Relaxed structures: Fe5CuSe6

Biaxial strain was applied to Fe5CuSe6 in the (0001) plane. Positive strain is tensile. The atoms and the rest of the lattice relaxed, so that the only stress is the imposed one.

Fe5CuSe6 (R-3), spin-polarized, relaxed in PBE (GPAW):
{"group": "R-3", "cell": {"a": 6.601, "c": 15.351}, "sites": [["Cu", "3a", 0, 0, 0], ["Fe", "3b", 0, 0, 0.5], ["Fe", "6c", 0, 0, 0.172], ["Fe", "6c", 0, 0, 0.3299], ["Se", "18f", 0.0003, 0.6715, 0.4223]]}

Fe5CuSe6 (R-3), +0.5% biaxial strain in the (0001) plane, spin-polarized, relaxed in PBE (GPAW):
{"group": "R-3", "cell": {"a": 6.634, "c": 15.315}, "sites": [["Cu", "3a", 0, 0, 0], ["Fe", "3b", 0, 0, 0.5], ["Fe", "6c", 0, 0, 0.172], ["Fe", "6c", 0, 0, 0.3294], ["Se", "18f", 0.0006, 0.6729, 0.4217]]}

Fe5CuSe6 (R-3), +1% biaxial strain in the (0001) plane, spin-polarized, relaxed in PBE (GPAW):
{"group": "R-3", "cell": {"a": 6.667, "c": 15.281}, "sites": [["Cu", "3a", 0, 0, 0], ["Fe", "3b", 0, 0, 0.5], ["Fe", "6c", 0, 0, 0.172], ["Fe", "6c", 0, 0, 0.3294], ["Se", "18f", 0.001, 0.6738, 0.4211]]}

Fe5CuSe6 (R-3), +1.5% biaxial strain in the (0001) plane, spin-polarized, relaxed in PBE (GPAW):
{"group": "R-3", "cell": {"a": 6.7, "c": 15.241}, "sites": [["Cu", "3a", 0, 0, 0], ["Fe", "3b", 0, 0, 0.5], ["Fe", "6c", 0, 0, 0.172], ["Fe", "6c", 0, 0, 0.3298], ["Se", "18f", 0.0014, 0.6743, 0.4206]]}

Fe5CuSe6 (R-3), +1.5% biaxial strain in the (0001) plane, other dimensions held, spin-polarized, relaxed in PBE (GPAW):
{"group": "R-3", "cell": {"a": 6.7, "c": 15.352}, "sites": [["Cu", "3a", 0, 0, 0], ["Fe", "3b", 0, 0, 0.5], ["Fe", "6c", 0, 0, 0.1722], ["Fe", "6c", 0, 0, 0.3296], ["Se", "18f", 0.0012, 0.6746, 0.4205]]}
